Relaxed structures: CuCl

Biaxial strain was applied to CuCl in the (110) plane. Positive strain is tensile. The atoms and the rest of the lattice relaxed, so that the only stress is the imposed one.

CuCl (F-43m), -1.5% biaxial strain in the (110) plane, relaxed in PBE (VASP):
{"group": "Imm2", "cell": {"a": 3.779, "b": 3.904, "c": 5.345}, "sites": [["Cl", "2b", 0, 0.5, 0.7557], ["Cu", "2a", 0, 0, 0.9943]]}

CuCl (F-43m), -0.75% biaxial strain in the (110) plane, relaxed in PBE (VASP):
{"group": "Imm2", "cell": {"a": 3.808, "b": 3.871, "c": 5.385}, "sites": [["Cl", "2b", 0, 0.5, 0.7529], ["Cu", "2a", 0, 0, 0.9971]]}

CuCl (F-43m), +0.75% biaxial strain in the (110) plane, relaxed in PBE (VASP):
{"group": "Imm2", "cell": {"a": 3.802, "b": 3.866, "c": 5.467}, "sites": [["Cl", "2b", 0, 0.5, 0.7528], ["Cu", "2a", 0, 0, 0.9972]]}

CuCl (F-43m), +1.5% biaxial strain in the (110) plane, relaxed in PBE (VASP):
{"group": "Imm2", "cell": {"a": 3.766, "b": 3.894, "c": 5.507}, "sites": [["Cl", "2b", 0, 0.5, 0.7555], ["Cu", "2a", 0, 0, 0.9945]]}

CuCl (F-43m), +1.5% biaxial strain in the (110) plane, other dimensions held, relaxed in PBE (VASP):
{"group": "Imm2", "cell": {"a": 3.837, "b": 3.894, "c": 5.507}, "sites": [["Cl", "2b", 0, 0.5, 0.7523], ["Cu", "2a", 0, 0, 0.9977]]}
